Relaxed structures: Pt2S3Se

One point defect at a time was put into a sheet of Pt2S3Se: S vacancy (site 1 of 3); S-on-Se antisite. The perfect cell has 36 atoms. Its lattice was held, and the atoms relaxed.

A sheet of Pt2S3Se, relaxed in HSE06:
36
Lattice="0 10.6925 0 -12.3494 0 0 0 0 15.8029" pbc="T T F"
Se -10.289 0 6.484
Se -10.289 3.564 6.484
Se -10.289 7.128 6.484
S -4.114 0 6.718
S -7.157 1.782 6.665
S -4.114 3.564 6.718
S -7.157 5.346 6.665
S -4.114 7.128 6.718
S -7.157 8.91 6.665
S -1.085 1.782 6.757
S -1.085 5.346 6.757
S -1.085 8.91 6.757
Pt -9.222 1.782 7.838
Pt -9.222 5.346 7.838
Pt -9.222 8.91 7.838
Pt -6.175 0 7.901
Pt 0 0 7.901
Pt -6.175 3.564 7.901
Pt 0 3.564 7.901
Pt -6.175 7.128 7.901
Pt 0 7.128 7.901
Pt -3.127 1.782 7.965
Pt -3.127 5.346 7.965
Pt -3.127 8.91 7.965
S -11.265 1.782 9.046
S -11.265 5.346 9.046
S -11.265 8.91 9.046
S -8.235 0 9.085
S -5.193 1.782 9.138
S -8.235 3.564 9.085
S -5.193 5.346 9.138
S -8.235 7.128 9.085
S -5.193 8.91 9.138
Se -2.061 0 9.319
Se -2.061 3.564 9.319
Se -2.061 7.128 9.319

A sheet of Pt2S3Se, relaxed in r2SCAN+D3(BJ):
36
Lattice="0 10.6938 0 -12.348 0 0 0 0 15.8029" pbc="T T F"
Se -10.288 0 6.463
Se -10.288 3.565 6.463
Se -10.288 7.129 6.463
S -7.155 1.782 6.645
S -7.155 5.347 6.645
S -7.155 8.911 6.645
S -4.112 0 6.7
S -1.085 1.782 6.739
S -4.112 3.565 6.7
S -1.085 5.347 6.739
S -4.112 7.129 6.7
S -1.085 8.911 6.739
Pt -9.222 1.782 7.836
Pt -9.222 5.347 7.836
Pt -9.222 8.911 7.836
Pt -6.174 0 7.901
Pt 0 0 7.901
Pt -6.174 3.565 7.901
Pt 0 3.565 7.901
Pt -6.174 7.129 7.901
Pt 0 7.129 7.901
Pt -3.126 1.782 7.967
Pt -3.126 5.347 7.967
Pt -3.126 8.911 7.967
S -8.236 0 9.103
S -11.263 1.782 9.064
S -8.236 3.565 9.103
S -11.263 5.347 9.064
S -8.236 7.129 9.103
S -11.263 8.911 9.064
S -5.193 1.782 9.158
S -5.193 5.347 9.158
S -5.193 8.911 9.158
Se -2.06 0 9.34
Se -2.06 3.565 9.34
Se -2.06 7.129 9.34

A neutral S vacancy (site 1 of 3) in a sheet of Pt2S3Se, 36-atom cell, relaxed in HSE06:
35
Lattice="0 10.6925 0 -12.3494 0 0 0 0 15.8029" pbc="T T F"
Se -10.223 0.024 6.505
Se -10.223 3.541 6.505
Se -10.274 7.128 6.507
S -4.165 0.035 6.707
S -1.082 1.782 6.741
S -4.165 3.529 6.707
S -7.17 5.312 6.682
S -1.082 5.334 6.745
S -4.129 7.128 6.68
S -7.17 8.945 6.682
S -1.082 8.923 6.745
Pt -12.33 0.01 7.887
Pt -6.208 0.04 7.946
Pt -9.151 1.782 7.901
Pt -6.208 3.524 7.946
Pt -12.33 3.555 7.887
Pt -9.216 5.34 7.868
Pt -3.146 5.334 7.928
Pt -6.179 7.128 7.89
Pt -0.004 7.128 7.89
Pt -9.216 8.917 7.868
Pt -3.146 8.922 7.928
Pt -3.139 1.782 7.956
S -11.255 1.782 9.031
S -11.274 5.345 9.046
S -11.274 8.911 9.046
S -8.221 0.011 9.121
S -5.209 1.782 9.14
S -8.221 3.553 9.121
S -5.191 5.345 9.104
S -8.224 7.128 9.105
S -5.191 8.912 9.104
Se -2.062 3.568 9.291
Se -2.084 7.128 9.279
Se -2.062 10.688 9.291

A neutral S vacancy (site 1 of 3) in a sheet of Pt2S3Se, 36-atom cell, relaxed in PBEsol:
35
Lattice="0 10.7127 0 -12.3747 0 0 0 0 15.8029" pbc="T T F"
Se -10.242 0.028 6.507
Se -10.242 3.543 6.507
Se -10.297 7.142 6.505
S -4.177 0.036 6.718
S -4.177 3.535 6.718
S -7.182 5.317 6.689
S -4.137 7.142 6.69
S -7.182 8.966 6.689
S -1.085 1.785 6.752
S -1.086 5.343 6.758
S -1.086 8.941 6.758
Pt -12.354 0.012 7.888
Pt -6.223 0.044 7.947
Pt -9.163 1.785 7.902
Pt -6.223 3.526 7.947
Pt -12.354 3.559 7.888
Pt -3.156 5.344 7.93
Pt -9.234 5.35 7.866
Pt -6.19 7.142 7.892
Pt -0.004 7.142 7.888
Pt -9.234 8.934 7.866
Pt -3.156 8.939 7.93
Pt -3.146 1.785 7.959
S -11.28 1.785 9.019
S -11.295 5.356 9.033
S -11.295 8.928 9.033
S -8.238 0.012 9.112
S -5.224 1.785 9.135
S -8.238 3.559 9.112
S -5.201 5.358 9.096
S -8.245 7.142 9.094
S -5.201 8.925 9.096
Se -2.065 3.574 9.29
Se -2.085 7.142 9.277
Se -2.065 10.709 9.29

A neutral S vacancy (site 1 of 3) in a sheet of Pt2S3Se, 36-atom cell, relaxed in r2SCAN:
35
Lattice="0 10.7293 0 -12.3862 0 0 0 0 15.8029" pbc="T T F"
Se -10.257 0.024 6.487
Se -10.257 3.552 6.487
Se -10.306 7.153 6.486
S -4.175 0.033 6.694
S -1.086 1.788 6.728
S -4.175 3.544 6.694
S -7.189 5.331 6.665
S -1.086 5.352 6.733
S -4.138 7.153 6.669
S -7.189 8.974 6.665
S -1.086 8.954 6.733
Pt -12.368 0.011 7.889
Pt -6.225 0.038 7.944
Pt -9.183 1.788 7.898
Pt -6.225 3.538 7.944
Pt -12.368 3.566 7.889
Pt -9.244 5.359 7.862
Pt -3.155 5.354 7.934
Pt -6.195 7.153 7.893
Pt -0.003 7.153 7.89
Pt -9.244 8.947 7.862
Pt -3.155 8.952 7.934
Pt -3.149 1.788 7.957
S -11.297 1.788 9.047
S -8.245 0.016 9.124
S -5.232 1.788 9.148
S -8.245 3.561 9.124
S -11.304 5.363 9.059
S -5.203 5.37 9.123
S -8.252 7.153 9.115
S -11.304 8.942 9.059
S -5.203 8.936 9.123
Se -2.071 3.579 9.311
Se -2.085 7.153 9.3
Se -2.071 10.727 9.311

A neutral S vacancy (site 1 of 3) in a sheet of Pt2S3Se, 36-atom cell, relaxed in r2SCAN+D3(BJ):
35
Lattice="0 10.6938 0 -12.348 0 0 0 0 15.8029" pbc="T T F"
Se -10.223 0.025 6.483
Se -10.223 3.539 6.483
Se -10.275 7.129 6.482
S -4.165 0.034 6.689
S -1.082 1.782 6.722
S -4.165 3.53 6.689
S -7.167 5.312 6.661
S -1.082 5.334 6.727
S -4.126 7.129 6.663
S -7.167 8.947 6.661
S -1.082 8.924 6.727
Pt -12.329 0.011 7.888
Pt -6.208 0.042 7.945
Pt -9.149 1.782 7.9
Pt -6.208 3.523 7.945
Pt -12.329 3.554 7.888
Pt -9.216 5.341 7.864
Pt -3.146 5.336 7.931
Pt -6.177 7.129 7.891
Pt -0.004 7.129 7.889
Pt -9.216 8.917 7.864
Pt -3.146 8.923 7.931
Pt -3.138 1.782 7.957
S -8.22 0.014 9.132
S -11.259 1.782 9.051
S -8.22 3.551 9.132
S -11.27 5.346 9.064
S -5.188 5.351 9.125
S -8.226 7.129 9.121
S -11.27 8.912 9.064
S -5.188 8.908 9.125
S -5.214 1.782 9.154
Se -2.063 3.568 9.314
Se -2.079 7.129 9.303
Se -2.063 10.691 9.314

A neutral S-on-Se antisite in a sheet of Pt2S3Se, 36-atom cell, relaxed in HSE06:
36
Lattice="0 10.6925 0 -12.3494 0 0 0 0 15.8029" pbc="T T F"
Se -10.293 3.543 6.488
Se -10.293 7.15 6.488
S -7.163 5.346 6.643
S -10.283 0 6.656
S -4.115 0 6.704
S -7.176 1.768 6.661
S -4.113 3.561 6.7
S -4.113 7.131 6.7
S -7.176 8.924 6.661
S -1.063 1.774 6.76
S -1.077 5.346 6.754
S -1.063 8.919 6.76
Pt -9.226 5.346 7.822
Pt -12.322 0 7.923
Pt -6.175 0 7.897
Pt -9.236 1.761 7.855
Pt -12.348 3.564 7.908
Pt -6.18 3.561 7.879
Pt -3.129 5.346 7.949
Pt -12.348 7.129 7.908
Pt -6.18 7.132 7.879
Pt -9.236 8.932 7.855
Pt -3.122 1.781 7.951
Pt -3.122 8.912 7.951
S -11.26 5.346 9.045
S -8.221 0 9.111
S -11.269 1.793 9.078
S -5.188 1.787 9.12
S -8.24 3.559 9.059
S -5.199 5.346 9.11
S -8.24 7.133 9.059
S -11.269 8.9 9.078
S -5.188 8.906 9.12
Se -2.053 0 9.3
Se -2.068 3.566 9.31
Se -2.068 7.126 9.31

A neutral S-on-Se antisite in a sheet of Pt2S3Se, 36-atom cell, relaxed in PBEsol:
36
Lattice="0 10.7127 0 -12.3747 0 0 0 0 15.8029" pbc="T T F"
Se -10.316 3.549 6.487
Se -10.316 7.163 6.487
S -7.177 5.356 6.648
S -10.307 0 6.662
S -4.121 0 6.715
S -7.19 1.771 6.667
S -4.119 3.568 6.71
S -4.119 7.145 6.71
S -7.19 8.941 6.667
S -1.067 1.777 6.773
S -1.081 5.356 6.765
S -1.067 8.936 6.773
Pt -9.244 5.356 7.817
Pt -12.347 0 7.924
Pt -6.188 0 7.897
Pt -9.254 1.764 7.853
Pt -12.373 3.571 7.908
Pt -6.192 3.568 7.878
Pt -12.373 7.142 7.908
Pt -6.192 7.145 7.878
Pt -9.254 8.949 7.853
Pt -3.129 1.784 7.954
Pt -3.136 5.356 7.951
Pt -3.129 8.929 7.954
S -8.258 3.567 9.047
S -11.281 5.356 9.033
S -8.258 7.146 9.047
S -8.238 0 9.101
S -11.29 1.797 9.068
S -5.2 1.79 9.114
S -5.21 5.356 9.103
S -11.29 8.915 9.068
S -5.2 8.922 9.114
Se -2.057 0 9.301
Se -2.07 3.573 9.31
Se -2.07 7.14 9.31

A neutral S-on-Se antisite in a sheet of Pt2S3Se, 36-atom cell, relaxed in r2SCAN:
36
Lattice="0 10.7293 0 -12.3862 0 0 0 0 15.8029" pbc="T T F"
Se -10.324 3.555 6.47
Se -10.324 7.175 6.47
S -10.314 0 6.641
S -7.197 1.774 6.645
S -7.184 5.365 6.627
S -7.197 8.955 6.645
S -4.126 0 6.691
S -1.067 1.78 6.747
S -4.123 3.573 6.687
S -1.081 5.365 6.74
S -4.123 7.156 6.687
S -1.067 8.949 6.747
Pt -9.254 5.365 7.819
Pt -12.359 0 7.924
Pt -6.193 0 7.897
Pt -9.264 1.767 7.854
Pt -12.384 3.576 7.907
Pt -6.198 3.573 7.879
Pt -12.384 7.153 7.907
Pt -6.198 7.156 7.879
Pt -9.264 8.962 7.854
Pt -3.131 1.787 7.953
Pt -3.138 5.365 7.951
Pt -3.131 8.943 7.953
S -8.246 0 9.125
S -11.302 1.799 9.092
S -5.205 1.793 9.136
S -8.265 3.572 9.071
S -11.293 5.365 9.058
S -5.215 5.365 9.125
S -8.265 7.157 9.071
S -11.302 8.93 9.092
S -5.205 8.937 9.136
Se -2.06 0 9.318
Se -2.074 3.578 9.327
Se -2.074 7.151 9.327

A neutral S-on-Se antisite in a sheet of Pt2S3Se, 36-atom cell, relaxed in r2SCAN+D3(BJ):
36
Lattice="0 10.6938 0 -12.348 0 0 0 0 15.8029" pbc="T T F"
Se -10.293 3.543 6.466
Se -10.293 7.151 6.466
S -10.283 0 6.636
S -7.175 1.768 6.641
S -7.162 5.347 6.623
S -7.175 8.926 6.641
S -4.113 0 6.686
S -1.064 1.774 6.742
S -4.11 3.561 6.682
S -1.078 5.347 6.735
S -4.11 7.132 6.682
S -1.064 8.92 6.742
Pt -9.225 5.347 7.82
Pt -12.321 0 7.924
Pt -6.174 0 7.897
Pt -9.235 1.761 7.855
Pt -12.346 3.564 7.907
Pt -6.179 3.561 7.879
Pt -3.128 5.347 7.95
Pt -12.346 7.13 7.907
Pt -6.179 7.132 7.879
Pt -9.235 8.932 7.855
Pt -3.121 1.781 7.952
Pt -3.121 8.913 7.952
S -8.221 0 9.13
S -11.267 1.793 9.097
S -5.188 1.787 9.14
S -8.24 3.561 9.077
S -11.258 5.347 9.063
S -5.198 5.347 9.13
S -8.24 7.133 9.077
S -11.267 8.901 9.097
S -5.188 8.907 9.14
Se -2.054 0 9.322
Se -2.067 3.567 9.331
Se -2.067 7.127 9.331
